Computed properties of RbKAm2O4F4 (P2/m)

This crystal was derived from KAmO2F2 (R-3m) by replacing 50% of the K by Rb in an ordered pattern.

We optimised the atoms and lattice with plane-wave PBEsol in our DFT code, keeping the symmetry. We then ran PBEsol+SOC (VASP) on the result.

Computing times, on virtual CPUs of a shared AMD EPYC server
Method | k-points | One run
PBEsol (our DFT code) | 7×5×5 | 2.2 min on 2 CPUs
PBEsol+SOC (VASP) | 7×5×5 | not given
r2SCAN (our DFT code) | 7×5×5 | 67 s on 4 CPUs
mTASK (VASP) | 7×5×5 | not given
HSE06 (our DFT code) | 7×5×5 | 21 min on 12 CPUs
One run is the wall time to compute the 12-atom cell from scratch, at fixed geometry with those k-points, plus any analysis of its bands, orbitals and charges, which differs between methods.

PBEsol often misses the gap of magnetic compounds like this one. The formation energy's elemental references include fcc Am. Spin-orbit coupling leaves real trivalent Am with no net moment, so Am's spin moment doesn't compare with a measured moment. A false metallic state tends to favour parallel spins. Real UO2, for one, is an antiferromagnet, and NpO2 and PuO2 have no ordered moment. Spin-orbit coupling is strong in a 5f shell, and a method leaves it out unless its name or settings say otherwise. PBEsol: Without a Hubbard U, the 5f levels lie too near the Fermi level, and PBEsol's volumes for magnetic 5f compounds are typically 4 to 5% below the measured ones. PBEsol+SOC: Without a Hubbard U, the 5f levels lie too near the Fermi level. Bulk RbKAm2O4F4 was computed with parallel spins. At its relaxed geometry under PBEsol, the lower of two antiparallel starts ends within 15 meV per magnetic atom, so the true order is left open.

The crystal is monoclinic (P2/m). Its primitive cell in POSCAR format:
RbKAm2O4F4
1.0
-4.2173 0 0
0 -2.4405 6.44
0 7.3103 -0.0044
O F Rb K Am
4 4 1 1 2
Direct
0 0.7163 0.8935
0.5 0.716 0.4162
0 0.2837 0.1065
0.5 0.284 0.5838
0.5 0.9528 0.15
0 0.9747 0.6588
0.5 0.0472 0.85
0 0.0253 0.3412
0.5 0.5 0
0 0.5 0.5
0 0 0
0.5 0 0.5

Property | PBEsol | PBEsol+SOC
Formation energy (eV/atom) | −2.774 | n/a
Spin moment per atom (μB) | 0.67 | 0.58
Volume per atom (Å³) | 16.54 | n/a

PBEsol+U in our DFT code has no result, as its electronic state failed the program's own checks.